Ta6RuCo6Ga16 (Fm-3m)

The starting structure is that of Zr6Ru7Ga16 (Fm-3m), with the Ru on one of its sites replaced by Co, and Zr replaced by Ta.

Method
VASP relaxed the atoms and the lattice in PBE, with PBE PAW potentials (Co, Ga_d, Ru_pv, Ta_pv), a 520 eV cutoff, Gaussian smearing of 0.1 eV and 4×4×4 k-points along the computed cell's own vectors. The spins are collinear and spin–orbit coupling is left out, so no moment has an orbital part. An atom's moment is the part within a sphere round it, so the atoms' moments needn't add up to the cell's.

Computing times, on virtual CPUs of a shared server
Method | k-points | Work | Runs | Total CPU time
PBE (VASP) | 4×4×4 | 1 cell of 29 atoms, relaxed | 4 | 6.9 h
A total includes any relaxation, mostly from another method's geometry, and further runs for band edges, spin states, other properties or references, whose cells and meshes can differ.

The PBE formation energy is against the pure elements, each relaxed by the same method, and has no fitted corrections. In a test on known compounds, such values lay typically 0.05 eV per atom from measured enthalpies, and over 0.18 in one case of ten. It doesn't show whether the crystal is stable against other compounds.

Structure
The crystal is cubic (Fm-3m). Its 29-atom cell in fractional coordinates:
a, b, c = 8.391, 8.391, 8.391 Å; α, β, γ = 60°, 60°, 60°
Co 0 0 0.5
Co 0.5 0 0.5
Co 0 0.5 0.5
Co 0.5 0.5 0
Co 0 0.5 0
Co 0.5 0 0
Ga 0.8776 0.8776 0.3671
Ga 0.8776 0.3671 0.8776
Ga 0.3671 0.8776 0.8776
Ga 0.8776 0.8776 0.8776
Ga 0.1224 0.1224 0.6329
Ga 0.1224 0.6329 0.1224
Ga 0.6329 0.1224 0.1224
Ga 0.1224 0.1224 0.1224
Ga 0.6597 0.6597 0.0208
Ga 0.6597 0.0208 0.6597
Ga 0.0208 0.6597 0.6597
Ga 0.6597 0.6597 0.6597
Ga 0.3403 0.3403 0.9792
Ga 0.3403 0.9792 0.3403
Ga 0.9792 0.3403 0.3403
Ga 0.3403 0.3403 0.3403
Ru 0 0 0
Ta 0.6863 0.6863 0.3137
Ta 0.3137 0.6863 0.3137
Ta 0.6863 0.3137 0.3137
Ta 0.3137 0.3137 0.6863
Ta 0.6863 0.3137 0.6863
Ta 0.3137 0.6863 0.6863

Spin moments in μB, in the same order of atoms:
PBE: 0.00 0.00 0.00 0.00 0.00 0.00 0.00 0.00 0.00 0.00 0.00 0.00 0.00 0.00 0.00 0.00 0.00 0.00 0.00 0.00 0.00 0.00 0.00 0.00 0.00 0.00 0.00 0.00 0.00

Results
Property | Method and value
Net spin moment of the 29-atom cell | PBE gives 0.00 μB
Formation energy | PBE gives −0.228 eV/atom
Volume | PBE gives 14.41 Å³ per atom

In PBE the state given has no atom with a moment of 0.1 μB or more, and no gap or one of under 0.1 eV. Its spins started with sizes of 2.5 μB on Co. The crystal was first relaxed from a start with parallel spins, and two other patterns of signs were then tried at that geometry. Both ended with much the same moments as the first. An order that wasn't tried may lie lower. The relaxation kept the symmetry of the atoms and their starting spins. Any distortions of under 0.02 Å were then averaged out.